Crystal record: Zr2SiGe (Pmma)

This crystal was built from Ti2SiGe (Pmc21; itself made from NiSi by substitution) by replacing Ti by Zr.

We optimised the atoms and lattice with plane-wave r2SCAN in VASP, keeping the symmetry. We then ran LDA (GPAW) on the result. For comparison we relaxed it with PBEsol (VASP).

Computing times, on virtual CPUs of a shared Intel Xeon server
Method | k-points | One run
r2SCAN (VASP) | 11×6×6 | not given
PBEsol (VASP) | 11×6×6 | not given
LDA (GPAW) | 11×6×6 | 3.2 min on 6 CPUs
One run is the wall time to compute the 8-atom cell from scratch, at fixed geometry with those k-points, plus any analysis of its bands, orbitals and charges, which differs between methods.

The density of states is a broadened average over interpolated bands, and can be 20% or more from the value at the Fermi level itself.

The crystal is orthorhombic (Pmma). Its primitive cell in POSCAR format:
Zr2SiGe
1.0
3.7937 0 0
0 6.566 0
0 0 6.7833
Si Zr Ge
2 4 2
Direct
0 0.3332 0.25
0 0.6668 0.75
0.5 0.5 0.5
0 0 0.5
0.5 0.5 0
0 0 0
0.5 0.1664 0.75
0.5 0.8336 0.25

Property | r2SCAN | PBEsol | LDA
Formation energy (eV/atom) | −0.619 | −0.568 | n/a
Volume per atom (Å³) | 21.12 | 20.46 | n/a
Density of states at E_F (states/eV per atom) | 0.33 | 0.43 | 0.42

It has no band gap in r2SCAN, and the states at the Fermi level are mainly Zr d. The machine-learned potential MACE-MPA-0 has no result, as it relaxes the parent to another structure.